Relaxed structures from a DFT study of interstitial Mo in CdSe (P63mc)

They can include metastable forms and reference structures, such as a clean host or a free molecule. Learned potentials proposed many of the starting structures, and made any amorphous part.

A periodic cell (Cd48MoSe48, charge +2, atomic moments summing to 3.5 μB), relaxed in r2SCAN+rVV10:
97
Lattice="0 0 14.0861 12.9489 7.476 0 0 14.9521 0" pbc="T T T"
Cd 8.705 9.883 0.013
Cd 4.245 17.355 0.002
Mo 12.94 7.547 0.97
Se 10.951 6.377 2.492
Se 1.959 13.85 2.494
Se 4.319 2.535 2.624
Se 2.168 6.249 2.609
Se 6.478 6.314 2.603
Se 4.27 10.049 2.586
Se 8.595 10.011 2.633
Se 12.935 10.063 2.647
Se 10.746 13.725 2.614
Se 6.438 13.785 2.604
Se 12.931 17.441 2.588
Se 8.64 17.527 2.586
Cd 4.337 5.03 3.502
Cd 8.623 5.059 3.455
Cd 2.148 8.739 3.476
Cd 6.417 8.801 3.518
Cd 4.293 12.529 3.455
Cd 8.577 12.506 3.515
Cd 10.758 16.218 3.474
Cd 6.492 16.276 3.511
Cd 2.187 1.376 3.58
Cd 10.73 8.858 3.581
Cd 12.931 12.591 3.567
Cd 12.926 19.854 3.582
Se 4.315 4.968 6.136
Se 8.658 5.04 6.088
Se 2.162 8.743 6.107
Se 6.481 8.761 6.147
Se 8.606 12.446 6.146
Se 4.255 12.517 6.087
Se 6.445 16.229 6.142
Se 10.765 16.225 6.106
Se 2.13 1.268 6.184
Se 10.803 8.739 6.184
Se 12.934 12.496 6.192
Se 12.932 19.942 6.186
Cd 2.183 6.261 6.991
Cd 6.461 6.251 6.964
Cd 4.306 10.011 6.966
Cd 6.452 13.724 6.97
Cd 10.741 13.745 6.993
Cd 12.939 17.415 6.991
Cd 8.615 17.485 6.96
Cd 4.299 2.499 7.079
Cd 10.783 6.254 7.066
Cd 8.639 9.973 7.076
Cd 12.94 10.009 7.072
Cd 2.127 13.736 7.063
Se 2.194 6.234 9.63
Se 6.442 6.229 9.61
Se 0.001 9.902 9.631
Se 4.336 9.957 9.61
Se 6.499 13.698 9.615
Se 10.75 13.716 9.631
Se 8.611 17.434 9.604
Se 0 2.505 9.727
Se 8.699 9.916 9.732
Se 2.147 13.704 9.709
Se 4.259 17.395 9.729
Se 10.793 21.177 9.713
Cd 8.588 4.97 10.421
Cd 4.345 12.446 10.423
Cd 12.944 12.521 10.41
Cd 4.321 4.959 10.519
Cd 2.188 8.716 10.504
Cd 6.483 8.712 10.501
Cd 8.628 12.432 10.518
Cd 6.471 16.183 10.499
Cd 10.759 16.2 10.504
Cd 12.945 19.853 10.461
Cd 2.101 1.219 10.637
Cd 10.854 8.689 10.647
Se 8.448 4.897 13.083
Se 4.483 12.375 13.086
Se 12.944 12.737 13.073
Se 12.942 19.846 13.128
Se 4.261 4.889 13.17
Se 6.557 8.67 13.154
Se 2.213 8.758 13.152
Se 8.683 12.364 13.17
Se 6.391 16.14 13.153
Se 10.728 16.235 13.152
Se 1.954 1.146 13.361
Se 10.995 8.621 13.371
Cd 2.317 13.412 13.898
Cd 10.616 20.886 13.885
Cd 4.41 9.908 14.039
Cd 12.946 17.347 14.035
Cd 8.535 17.384 14.04
Cd 0.007 2.955 14.08
Cd 6.363 6.209 14.057
Cd 2.231 6.295 14.062
Cd 6.578 13.676 14.059
Cd 10.713 13.774 14.068

A periodic cell (Cd24MoSe24, atomic moments summing to 3.3 μB), relaxed in r2SCAN+rVV10:
49
Lattice="8.6326 0 -7.0431 -4.3163 7.476 -7.0431 4.3163 7.476 7.0431" pbc="T T T"
Cd 4.457 5.048 -10.32
Se 6.438 8.666 -8.017
Se 2.195 8.728 -7.863
Se 4.377 4.988 -7.715
Cd 4.334 2.456 -7.006
Cd 2.157 6.222 -7.037
Cd 6.547 6.256 -6.977
Cd 4.384 9.985 -7.041
Mo 6.899 11.479 -4.885
Se 8.698 9.644 -4.519
Se 6.231 13.943 -4.49
Se 4.327 2.477 -4.368
Se 8.688 2.501 -4.447
Se -2.096 6.224 -4.39
Se 6.452 6.187 -4.36
Se 2.177 6.272 -4.398
Se 0.055 9.971 -4.433
Se 4.419 10.013 -4.382
Cd 8.648 4.991 -3.582
Cd -2.098 8.718 -3.607
Cd 2.215 8.755 -3.551
Cd 0.052 5.018 -3.502
Cd 4.279 4.963 -3.539
Cd -0.026 12.431 -3.518
Cd 4.236 12.542 -3.457
Cd 6.54 1.422 -3.426
Cd 6.52 8.62 -3.412
Se 8.571 4.959 -0.953
Se 2.161 1.205 -0.877
Se 0.015 4.974 -0.867
Se 4.296 4.965 -0.897
Se 2.182 8.725 -0.919
Se 10.789 8.723 -0.908
Se -0.037 12.439 -0.883
Se 6.471 8.711 -0.802
Se 4.299 12.471 -0.84
Cd 10.709 6.219 -0.086
Cd -0.041 9.896 -0.111
Cd 0.005 2.472 -0.041
Cd 4.308 2.48 -0.029
Cd 2.168 6.242 -0.03
Cd 6.447 6.194 -0.007
Cd 4.301 9.975 0.002
Cd 2.108 13.671 0.024
Se 2.176 6.217 2.61
Se 6.407 6.217 2.627
Se 4.388 10.005 2.643
Cd 2.332 8.668 3.527
Cd 6.503 8.685 3.525

A periodic cell (Cd48MoSe48, charge +1, atomic moments summing to 4.2 μB), relaxed in r2SCAN+rVV10:
97
Lattice="0 0 14.0861 12.9489 7.476 0 0 14.9521 0" pbc="T T T"
Cd -0.001 2.495 0.017
Cd 4.318 2.498 0.032
Cd 2.164 6.244 0.024
Cd 6.475 6.242 0.031
Cd 10.803 6.242 0.016
Cd 0 9.979 0.033
Cd 4.316 9.977 0.035
Cd 8.634 9.978 0.037
Cd 2.151 13.723 0.018
Cd 6.483 13.724 0.019
Cd 10.782 13.719 0.017
Cd 8.638 17.447 0.016
Se 0 2.494 2.657
Se 4.316 2.507 2.673
Se 6.466 6.248 2.676
Se 10.801 6.248 2.657
Se 2.168 6.25 2.67
Se 0.004 9.977 2.674
Se 4.316 9.97 2.68
Se 8.626 9.975 2.679
Se 2.147 13.723 2.657
Se 6.486 13.723 2.658
Se 10.78 13.724 2.657
Se 8.633 17.446 2.656
Cd 2.159 1.258 3.537
Cd 8.638 4.993 3.476
Cd 10.791 8.734 3.537
Cd 4.315 12.481 3.473
Cd 8.634 12.47 3.538
Cd 12.945 12.471 3.471
Cd 6.473 16.21 3.537
Cd 10.789 16.211 3.537
Cd 12.947 19.946 3.538
Cd 4.314 4.989 3.551
Cd 2.151 8.737 3.556
Cd 6.477 8.734 3.56
Se 12.859 12.427 6.13
Se 4.316 12.578 6.132
Se 8.714 19.905 6.135
Se 2.156 1.281 6.182
Se 4.311 5.029 6.211
Se 2.189 8.719 6.217
Se 6.438 8.717 6.226
Se 10.77 8.725 6.182
Se 0.019 12.461 6.183
Se 8.611 12.457 6.183
Se 6.475 16.232 6.182
Se 10.807 16.201 6.182
Cd 2.016 6.161 6.983
Cd 6.603 6.159 6.986
Cd 4.314 10.149 6.974
Cd 4.316 2.519 7.053
Cd 0.013 9.972 7.051
Cd 8.619 9.97 7.059
Cd 12.931 9.954 7.058
Cd 2.138 13.75 7.063
Cd 6.495 13.749 7.063
Cd 10.751 13.721 7.059
Cd 8.647 17.431 7.061
Cd 10.826 21.196 7.062
Mo 4.285 7.485 8.549
Se 0.007 2.489 9.7
Se 2.135 6.227 9.713
Se 6.497 6.241 9.707
Se 10.805 6.253 9.701
Se 4.323 10.015 9.705
Se 8.651 9.991 9.702
Se 2.151 13.72 9.701
Se 6.486 13.719 9.702
Se 10.778 13.731 9.7
Se 4.322 17.436 9.696
Se 8.632 17.448 9.701
Se 12.938 17.467 9.694
Cd 2.165 1.254 10.596
Cd 4.323 4.932 10.623
Cd 10.793 8.736 10.599
Cd 2.109 8.768 10.621
Cd 6.527 8.773 10.631
Cd 12.844 12.414 10.62
Cd 0.004 12.473 10.594
Cd 8.63 12.473 10.599
Cd 4.317 12.563 10.624
Cd 6.479 16.205 10.596
Cd 10.794 16.216 10.596
Cd 8.721 19.903 10.618
Se 2.162 1.26 13.23
Se 0.004 4.998 13.242
Se 4.319 4.996 13.245
Se 8.631 4.999 13.243
Se 2.163 8.736 13.242
Se 6.471 8.734 13.249
Se 10.784 8.735 13.233
Se 0.004 12.463 13.229
Se 4.317 12.466 13.248
Se 8.63 12.462 13.233
Se 6.473 16.212 13.231
Se 10.799 16.209 13.23

A periodic cell (Cd48MoSe48, charge +1, atomic moments summing to 4.2 μB), relaxed in r2SCAN+rVV10:
97
Lattice="0 0 14.0861 12.9489 7.476 0 0 14.9521 0" pbc="T T T"
Cd 4.297 2.484 0.026
Cd 6.446 6.216 0.022
Cd 8.616 9.958 0.027
Cd 12.924 9.954 0.021
Cd 10.759 13.689 0.035
Cd 6.555 13.754 0.043
Cd 8.601 17.426 0.037
Cd 2.127 6.074 0.066
Cd 10.638 6.284 0.063
Cd 4.359 9.906 0.059
Cd 2.124 13.776 0.059
Cd 12.852 17.389 0.067
Se 4.294 2.479 2.662
Se 2.132 6.21 2.691
Se 6.45 6.222 2.659
Se 10.759 6.221 2.69
Se 4.3 9.957 2.686
Se 8.609 9.958 2.663
Se 12.927 9.953 2.659
Se 2.14 13.703 2.686
Se 6.454 13.696 2.667
Se 10.764 13.699 2.67
Se 8.609 17.429 2.671
Se 12.925 17.432 2.691
Cd 4.304 4.963 3.54
Cd 8.59 4.969 3.544
Cd 6.461 8.705 3.549
Cd 10.764 8.724 3.542
Cd 8.613 12.445 3.542
Cd 12.91 12.434 3.542
Cd 6.448 16.19 3.542
Cd 12.926 19.934 3.549
Cd 2.135 1.248 3.552
Cd 2.142 8.708 3.554
Cd 4.3 12.452 3.551
Cd 10.757 16.182 3.564
Se 2.142 1.239 6.191
Se 4.309 4.971 6.178
Se 8.601 4.97 6.18
Se 2.141 8.721 6.196
Se 6.459 8.717 6.188
Se 10.773 8.727 6.178
Se 4.29 12.45 6.194
Se 12.916 12.445 6.179
Se 8.614 12.451 6.181
Se 6.455 16.191 6.181
Se 10.778 16.195 6.201
Se 12.937 19.927 6.193
Cd 4.303 2.484 7.05
Cd 2.139 6.212 6.997
Cd 10.766 6.226 6.997
Cd 6.456 13.698 7.028
Cd 6.457 6.225 7.054
Cd 4.308 9.956 7.064
Cd 8.617 9.965 7.051
Cd 12.933 9.961 7.055
Cd 2.139 13.707 7.068
Cd 10.767 13.698 7.052
Cd 8.61 17.433 7.053
Cd 12.933 17.44 7.078
Se 2.133 6.128 9.648
Se 10.683 6.268 9.649
Se 6.444 6.235 9.695
Se 12.935 9.947 9.696
Se 0.015 9.981 9.736
Se 4.284 9.962 9.718
Se 8.607 9.976 9.693
Se 2.132 13.685 9.722
Se 6.496 13.724 9.675
Se 10.774 13.709 9.694
Se 4.305 17.427 9.692
Se 8.622 17.434 9.694
Cd 2.153 8.573 10.5
Cd 4.371 12.495 10.522
Cd 12.808 20.012 10.5
Cd 4.316 4.958 10.567
Cd 8.574 4.964 10.572
Cd 6.458 8.726 10.563
Cd 10.763 8.746 10.566
Cd 12.9 12.428 10.571
Cd 8.63 12.458 10.57
Cd 2.151 16.189 10.56
Cd 6.465 16.206 10.57
Cd 10.789 16.202 10.557
Mo 2.077 11.169 12.244
Se 2.139 1.268 13.203
Se 4.307 4.962 13.208
Se 8.58 4.953 13.212
Se 2.136 8.643 13.238
Se 6.483 8.697 13.205
Se 10.768 8.73 13.207
Se 8.621 12.437 13.211
Se 12.897 12.434 13.212
Se 4.313 12.46 13.235
Se 6.447 16.202 13.212
Se 10.734 16.166 13.206
Se 12.866 19.957 13.236

A periodic cell (Cd24MoSe24, charge +1, atomic moments summing to 4.2 μB), relaxed in r2SCAN+rVV10:
49
Lattice="8.6326 0 -7.0431 -4.3163 7.476 -7.0431 4.3163 7.476 7.0431" pbc="T T T"
Cd 4.383 5.037 -10.601
Cd 2.251 8.702 -10.587
Se 4.34 4.991 -7.959
Se 6.519 8.691 -7.963
Se 2.235 8.722 -7.949
Cd 4.435 2.516 -7.107
Cd -2.117 6.245 -7.084
Cd 2.183 6.229 -7.08
Cd 6.495 6.215 -7.059
Cd 0.045 9.916 -7.146
Cd 6.535 13.682 -7.074
Cd 4.391 9.947 -7.044
Se 4.383 2.398 -4.469
Se -0.049 10.04 -4.5
Se 8.815 10.035 -4.481
Se 8.673 2.507 -4.447
Se -2.096 6.252 -4.448
Se 2.209 6.251 -4.43
Se 6.492 6.251 -4.399
Se 4.405 9.917 -4.39
Se 6.527 13.7 -4.439
Cd 4.336 4.843 -3.657
Cd 2.063 8.817 -3.692
Cd 0.044 5.013 -3.552
Cd 8.657 4.98 -3.55
Cd -2.143 8.724 -3.561
Cd 6.731 8.797 -3.621
Cd 4.39 12.432 -3.569
Mo 4.344 7.531 -2.164
Se 2.181 1.25 -0.932
Se 8.706 4.947 -0.91
Se 0.003 4.965 -0.914
Se 4.355 5.003 -0.93
Se 2.202 8.715 -0.936
Se 6.54 8.714 -0.905
Se 10.846 8.683 -0.932
Se 0.062 12.467 -0.931
Se 4.35 12.48 -0.931
Cd -0.013 9.996 -0.069
Cd 0.025 2.474 -0.04
Cd 2.122 6.183 0.007
Cd 6.592 6.172 0.011
Cd 4.36 10.043 -0.001
Se 2.179 6.239 2.62
Se 6.539 6.207 2.624
Se 4.406 9.997 2.613
Cd 4.352 5.029 3.48
Cd 2.284 8.72 3.482
Cd 6.522 8.695 3.481

A periodic cell (Cd48MoSe48, charge +1, atomic moments summing to 4.2 μB), relaxed in r2SCAN+rVV10:
97
Lattice="0 0 14.0861 12.9489 7.476 0 0 14.9521 0" pbc="T T T"
Cd 8.697 10.002 0.032
Cd 12.946 9.96 0.014
Cd 2.165 13.718 0.013
Cd 6.474 13.716 0.016
Cd 10.783 13.701 0.013
Cd 4.32 17.395 0.017
Cd 8.643 17.435 0.013
Cd 12.889 17.483 0.026
Cd 10.802 21.175 0.016
Cd 2.088 6.196 0.055
Cd 6.545 6.186 0.058
Cd 4.317 10.039 0.052
Se 0.004 2.496 2.648
Se 4.319 2.5 2.65
Se 2.169 13.702 2.648
Se 10.796 13.704 2.647
Se 8.634 17.45 2.647
Se 10.787 21.178 2.65
Se 2.161 6.232 2.674
Se 6.475 6.23 2.677
Se 0.008 9.966 2.655
Se 4.321 9.963 2.672
Se 8.634 9.967 2.662
Se 6.47 13.703 2.651
Cd 4.317 4.98 3.549
Cd 2.159 8.726 3.549
Cd 6.482 8.723 3.549
Cd 10.801 8.717 3.518
Cd 0.004 12.467 3.512
Cd 4.319 12.463 3.545
Cd 8.633 12.468 3.519
Cd 12.942 12.455 3.539
Cd 2.158 16.195 3.513
Cd 6.479 16.197 3.514
Cd 10.787 16.195 3.512
Cd 8.64 19.931 3.545
Se 0.002 4.984 6.179
Se 4.319 4.99 6.192
Se 8.631 4.986 6.185
Se 2.167 8.724 6.194
Se 6.478 8.72 6.193
Se 10.806 8.718 6.159
Se 4.32 12.45 6.186
Se 0 12.474 6.154
Se 8.635 12.471 6.159
Se 2.155 16.188 6.155
Se 6.482 16.189 6.155
Se 10.781 16.196 6.153
Cd 0.009 2.489 7.033
Cd 2.153 6.228 7.05
Cd 10.794 6.233 7.037
Cd 8.653 9.977 6.991
Cd 2.16 13.703 7.034
Cd 6.478 13.705 7.037
Cd 10.792 13.711 7.032
Cd 4.318 17.428 6.99
Cd 8.63 17.442 7.033
Cd 12.935 17.455 6.982
Cd 6.483 6.229 7.063
Cd 4.326 9.969 7.072
Se 8.748 10.032 9.647
Se 4.321 17.343 9.646
Se 12.847 17.51 9.639
Se 0.031 2.501 9.679
Se 2.179 6.25 9.717
Se 6.45 6.248 9.727
Se 10.772 6.244 9.682
Se 4.335 9.915 9.741
Se 2.166 13.68 9.68
Se 6.475 13.684 9.682
Se 10.81 13.721 9.678
Se 8.613 17.452 9.678
Cd 4.308 4.83 10.474
Cd 2.003 8.812 10.458
Cd 6.659 8.797 10.492
Cd 0.003 4.987 10.553
Cd 8.626 4.984 10.555
Cd 10.851 8.717 10.575
Cd 4.321 12.439 10.555
Cd 8.652 12.508 10.575
Cd 2.143 16.158 10.569
Cd 6.498 16.163 10.571
Cd 10.746 16.196 10.568
Cd 12.932 19.985 10.57
Mo 4.305 7.516 11.984
Se 2.154 1.251 13.207
Se 4.316 4.992 13.204
Se 2.143 8.731 13.206
Se 6.493 8.723 13.219
Se 10.797 8.709 13.212
Se 12.927 12.445 13.197
Se 0.013 12.472 13.207
Se 4.32 12.48 13.198
Se 8.624 12.467 13.212
Se 6.485 16.201 13.209
Se 10.79 16.186 13.206
Se 8.658 19.921 13.198

A periodic cell (Cd24MoSe24, charge +3, atomic moments summing to 2.7 μB), relaxed in r2SCAN+rVV10:
49
Lattice="8.6326 0 -7.0431 -4.3163 7.476 -7.0431 4.3163 7.476 7.0431" pbc="T T T"
Cd 4.389 5.067 -10.498
Cd 2.2 8.617 -10.494
Cd 6.383 8.744 -10.484
Se 4.336 5.206 -7.764
Se 2.33 8.583 -7.761
Se 6.264 8.636 -7.755
Cd 1.767 5.95 -7.196
Cd 6.897 6.037 -7.194
Cd 4.263 10.432 -7.191
Cd 4.356 2.586 -6.941
Cd 0.055 9.881 -6.941
Cd 8.534 9.963 -6.939
Mo 4.314 7.472 -6.154
Se 2.378 6.328 -4.584
Se 6.282 6.372 -4.578
Se 4.297 9.73 -4.575
Se 8.571 2.512 -4.381
Se -2.101 6.283 -4.385
Se 6.483 13.625 -4.381
Se 4.375 2.413 -4.32
Se -0.097 9.98 -4.32
Se 8.693 10.056 -4.318
Cd 0.033 4.955 -3.676
Cd 8.641 5.023 -3.671
Cd 4.267 12.431 -3.674
Cd 2.028 8.767 -3.453
Cd 4.343 4.855 -3.441
Cd 6.587 8.811 -3.447
Se 0.291 4.837 -1.047
Se 8.588 5.312 -1.041
Se 4.03 12.263 -1.041
Se 2.259 1.173 -0.866
Se 2.016 8.672 -0.856
Se 10.795 8.838 -0.857
Se -0.124 12.407 -0.871
Se 4.404 4.89 -0.844
Se 6.498 8.864 -0.848
Cd 0.1 2.384 0.01
Cd 2.295 6.208 0.005
Cd 6.397 6.377 -0.002
Cd 10.81 6.358 0.012
Cd 4.211 9.835 -0.001
Cd 2.009 13.664 0.005
Se 6.415 6.183 2.611
Se 2.13 6.32 2.616
Se 4.403 9.946 2.613
Cd 4.238 5.016 3.536
Cd 6.511 8.653 3.541
Cd 2.224 8.788 3.553

A periodic cell (Cd24MoSe24, charge +3, net moment 3 μB), relaxed in HSE06:
49
Lattice="8.6326 0 -7.0431 -4.3163 7.476 -7.0431 4.3163 7.476 7.0431" pbc="T T T"
Mo 4.314 7.474 -13.215
Se 4.407 4.895 -7.893
Se 2.02 8.667 -7.904
Se 6.49 8.859 -7.898
Cd 2.294 6.202 -7.043
Cd 6.404 6.375 -7.048
Cd 4.207 9.839 -7.047
Cd 4.366 2.408 -6.939
Cd -0.094 9.962 -6.937
Cd 8.667 10.055 -6.94
Se 8.613 2.227 -4.589
Se -2.376 6.389 -4.592
Se 6.722 13.82 -4.597
Se 6.42 6.189 -4.433
Se 2.136 6.312 -4.43
Se 4.396 9.947 -4.433
Se 4.22 2.501 -4.319
Se 8.692 9.89 -4.319
Se 0.06 10.057 -4.318
Cd 0.004 5.03 -3.67
Cd 8.583 4.952 -3.673
Cd 4.357 12.434 -3.675
Cd 6.346 1.292 -3.457
Cd 4.244 5.013 -3.503
Cd 6.51 8.659 -3.498
Cd -2.044 8.813 -3.452
Cd 2.22 8.784 -3.489
Cd 0.065 12.543 -3.451
Cd 2.071 1.261 -3.441
Cd 8.66 12.331 -3.446
Se 8.358 4.796 -1.037
Se -0.04 5.296 -1.037
Se 4.593 12.319 -1.041
Se 4.189 4.934 -0.865
Se 6.571 8.643 -0.86
Se 2.166 8.838 -0.852
Se 1.944 1.157 -0.702
Se 10.965 8.581 -0.703
Se 0.018 12.685 -0.706
Cd -0.055 2.948 -0.152
Cd 10.406 5.954 -0.158
Cd 2.573 13.516 -0.155
Cd 6.326 6.181 0.008
Cd 2.174 6.36 0.015
Cd 4.418 9.864 0.013
Se 2.161 6.161 2.668
Se 6.528 6.272 2.663
Se 4.266 9.992 2.667
Cd 2.204 8.627 3.595

A periodic cell (Cd24MoSe24, charge +2, net moment 4 μB), relaxed in HSE06:
49
Lattice="8.6326 0 -7.0431 -4.3163 7.476 -7.0431 4.3163 7.476 7.0431" pbc="T T T"
Cd 6.342 8.767 -10.47
Cd 2.219 8.709 -10.435
Se 4.299 4.841 -7.97
Se 6.224 8.64 -7.754
Se 2.315 8.63 -7.709
Cd 6.584 5.949 -7.258
Cd 2.022 5.922 -7.2
Cd 4.268 10.445 -7.106
Cd 8.522 9.878 -7.02
Cd 0.019 9.857 -6.911
Mo 4.296 7.603 -6.041
Se 6.263 6.384 -4.565
Se 2.372 6.368 -4.525
Se 8.571 2.6 -4.368
Se -2.156 6.299 -4.357
Se 8.666 9.955 -4.405
Se 4.31 10.057 -4.434
Se 6.487 13.735 -4.356
Se 4.372 2.429 -4.333
Se -0.102 9.981 -4.286
Cd 0.039 5.056 -3.649
Cd 8.609 5.121 -3.65
Cd 8.65 12.437 -3.583
Cd 2.164 1.263 -3.488
Cd 4.339 4.883 -3.452
Cd 6.51 8.846 -3.462
Cd 2.114 8.86 -3.492
Cd 4.275 12.579 -3.538
Se 0.15 4.932 -0.999
Se 8.571 5.305 -1.003
Se 2.07 8.688 -0.886
Se 6.413 8.761 -0.858
Se 10.838 8.766 -0.872
Se 4.126 12.406 -0.909
Se 2.195 1.211 -0.847
Se 4.336 4.861 -0.84
Se -0.095 12.384 -0.835
Cd 0.058 2.471 0.019
Cd 2.235 6.218 -0.009
Cd 6.34 6.295 0.044
Cd 10.816 6.31 0.039
Cd 4.215 9.926 -0.008
Cd 2.015 13.701 0.042
Cd 8.639 9.849 0.067
Se 2.153 6.323 2.615
Se 4.377 10.036 2.619
Se 6.396 6.259 2.665
Cd 2.232 8.803 3.537
Cd 4.247 5.022 3.568

A periodic cell (Cd24MoSe24, charge +1, net moment 5 μB), relaxed in HSE06:
49
Lattice="8.6326 0 -7.0431 -4.3163 7.476 -7.0431 4.3163 7.476 7.0431" pbc="T T T"
Mo 4.351 7.388 -12.851
Se 4.335 4.996 -7.922
Se 2.093 8.723 -7.899
Se 6.479 8.759 -7.906
Cd -1.89 6.158 -7.11
Cd 2.209 6.25 -7.021
Cd 6.464 6.271 -7.048
Cd 4.277 9.899 -7.03
Cd 8.611 10.052 -7.03
Se 8.634 2.398 -4.434
Se 4.305 2.525 -4.403
Se -2.11 6.228 -4.392
Se 6.482 6.213 -4.412
Se 2.184 6.263 -4.388
Se 4.336 9.923 -4.399
Se 8.616 9.972 -4.394
Se 6.468 13.711 -4.421
Se 0.033 10.03 -4.347
Cd 8.635 4.957 -3.591
Cd 4.306 12.398 -3.557
Cd 2.194 1.251 -3.49
Cd 6.402 1.26 -3.478
Cd 0.087 4.949 -3.532
Cd 4.325 5.002 -3.501
Cd -2.072 8.743 -3.483
Cd 2.169 8.74 -3.479
Cd 6.492 8.686 -3.503
Cd 10.765 8.729 -3.534
Cd 8.645 12.428 -3.499
Cd 0.029 12.516 -3.433
Se 8.507 4.89 -0.938
Se 4.274 4.99 -0.862
Se 0.008 5.072 -0.894
Se 6.477 8.684 -0.864
Se 10.753 8.726 -0.88
Se 4.462 12.359 -0.914
Se 2.138 1.231 -0.835
Se 2.122 8.762 -0.841
Se 0.007 12.598 -0.76
Cd -0.049 2.624 -0.114
Cd 10.55 6.189 -0.104
Cd 6.421 6.206 0.03
Cd 2.17 6.28 0.042
Cd 4.327 9.89 0.042
Cd 8.597 9.983 -0.002
Cd 4.271 2.523 0.057
Se 2.17 6.224 2.682
Se 6.498 6.237 2.673
Se 4.328 9.94 2.679

A periodic cell (Cd24MoSe24, net moment 4 μB), relaxed in HSE06:
49
Lattice="8.6326 0 -7.0431 -4.3163 7.476 -7.0431 4.3163 7.476 7.0431" pbc="T T T"
Cd 2.315 8.792 -10.434
Cd 3.725 4.558 -9.446
Se 6.423 8.64 -8.103
Se 2.219 8.729 -7.818
Cd 8.61 2.505 -7.042
Se 4.354 5.008 -7.038
Cd -2.078 6.205 -7.011
Cd 4.428 9.976 -7.029
Cd 4.384 2.36 -6.752
Cd 2.051 6.301 -6.824
Cd 6.629 6.359 -6.833
Mo 8.051 12.046 -5.066
Se 8.762 9.589 -4.796
Se 6.367 13.969 -4.661
Se 8.691 2.549 -4.415
Se -2.46 6.007 -4.415
Se 0.008 9.884 -4.407
Se 4.426 10.034 -4.404
Se 4.37 2.441 -4.152
Se 2.013 6.264 -4.214
Se 6.486 6.331 -4.218
Cd -2.182 8.525 -3.735
Cd 4.267 5.02 -3.6
Cd 2.272 8.79 -3.577
Cd 0.002 12.375 -3.571
Cd 4.404 12.564 -3.646
Cd -0.216 5.049 -3.463
Cd 8.663 5.037 -3.541
Cd 6.62 8.889 -3.465
Cd 2.172 1.188 -3.437
Se 10.775 8.856 -1.013
Se 4.384 12.512 -0.96
Se 4.32 4.993 -0.906
Se 8.592 4.968 -0.906
Se 2.31 8.732 -0.943
Se -0.006 12.464 -0.864
Se 2.152 1.232 -0.802
Se -0.008 5.018 -0.821
Se 6.56 8.787 -0.822
Cd 0 9.823 -0.387
Cd 10.7 6.354 -0.265
Cd 4.336 2.522 -0.026
Cd 2.188 6.246 -0.024
Cd 6.448 6.258 -0.027
Cd 4.385 10.052 0.008
Se 2.217 6.227 2.636
Se 6.446 6.218 2.635
Se 4.455 10.057 2.644
Cd 2.329 8.762 3.388

A periodic cell (Cd24MoSe24, charge +4, net moment 2 μB), relaxed in HSE06:
49
Lattice="8.6326 0 -7.0431 -4.3163 7.476 -7.0431 4.3163 7.476 7.0431" pbc="T T T"
Mo 4.532 7.348 -12.985
Se 4.393 4.944 -7.976
Se 1.944 8.706 -7.916
Se 6.457 8.853 -7.867
Cd 8.428 2.911 -7.096
Cd 2.324 6.265 -7.077
Cd 6.408 6.363 -7.072
Cd 4.154 9.847 -7.078
Cd 8.639 10.027 -6.949
Se 6.774 13.986 -4.742
Se -2.262 6.418 -4.611
Se 8.676 2.179 -4.535
Se 6.443 6.16 -4.462
Se 2.16 6.315 -4.465
Se 4.394 9.838 -4.469
Se 4.194 2.538 -4.365
Se 8.644 9.947 -4.341
Se 0.101 10.091 -4.311
Cd 8.605 4.981 -3.644
Cd 4.106 12.207 -3.582
Cd 6.33 1.402 -3.456
Cd 0.299 4.829 -3.515
Cd 4.267 5.034 -3.502
Cd 6.53 8.616 -3.496
Cd 2.212 8.744 -3.462
Cd 8.582 12.386 -3.516
Cd 10.776 8.704 -3.445
Cd -1.956 8.866 -3.381
Se 8.402 4.811 -1.023
Se -0.013 5.252 -0.966
Se 4.648 12.29 -1.031
Se 4.182 4.935 -0.871
Se 6.523 8.625 -0.872
Se 10.86 8.674 -0.767
Se 2.131 8.81 -0.842
Se 1.847 1.143 -0.672
Se 0.066 12.675 -0.635
Cd 10.461 6.085 -0.327
Cd 2.605 13.532 -0.323
Cd 6.338 6.156 -0.016
Cd 4.378 9.835 0.003
Cd 8.605 9.921 0.038
Cd 4.151 2.511 0.125
Cd 2.194 6.349 0.07
Se 2.166 6.207 2.715
Se 6.52 6.254 2.655
Se 4.276 9.921 2.651
Cd 4.361 5.098 3.622
Cd 6.416 8.712 3.575

A periodic cell (Cd24MoSe24, charge +6), relaxed in HSE06:
49
Lattice="8.6326 0 -7.0431 -4.3163 7.476 -7.0431 4.3163 7.476 7.0431" pbc="T T T"
Mo 5.024 7.196 -12.899
Se 4.336 9.191 -11.668
Se 4.317 5.103 -7.855
Se 2.014 8.71 -7.924
Se 6.493 8.783 -7.927
Cd 8.366 2.643 -7.236
Cd 4.237 9.786 -7.098
Cd 4.207 2.628 -7.012
Cd 6.467 6.311 -7.029
Cd 2.158 6.3 -6.948
Cd 8.587 9.987 -6.913
Cd 0.04 10.052 -6.924
Se 6.861 13.896 -4.723
Se -2.072 6.153 -4.559
Se 4.404 9.86 -4.498
Se 4.298 2.626 -4.375
Se 6.412 6.249 -4.413
Se 2.195 6.367 -4.352
Se 0.152 9.995 -4.327
Se 8.572 9.98 -4.339
Cd 4.73 12.278 -3.767
Cd 10.762 8.811 -3.543
Cd 6.163 1.15 -3.433
Cd 4.298 5.087 -3.41
Cd 8.557 5.404 -3.373
Cd 6.467 8.674 -3.395
Cd 2.312 8.79 -3.361
Cd -1.933 8.857 -3.41
Cd 0.493 4.816 -3.284
Cd 8.522 12.327 -3.333
Cd 2.396 13.477 -1.449
Se 4.643 12.357 -1.133
Se 8.451 4.831 -0.863
Se 10.61 8.822 -0.929
Se 4.175 4.993 -0.781
Se 0.03 5.088 -0.762
Se 6.467 8.679 -0.762
Se 2.106 8.851 -0.777
Se 1.981 1.01 -0.444
Cd 10.381 6.356 -0.269
Se 0.015 12.838 -0.347
Cd 6.359 6.188 -0.035
Cd 4.319 9.987 -0.025
Cd 2.159 6.393 0.118
Se 4.259 10.046 2.636
Se 6.67 6.192 2.845
Se 2.166 6.282 2.756
Cd 6.449 8.784 3.006
Cd 4.334 5.029 3.215
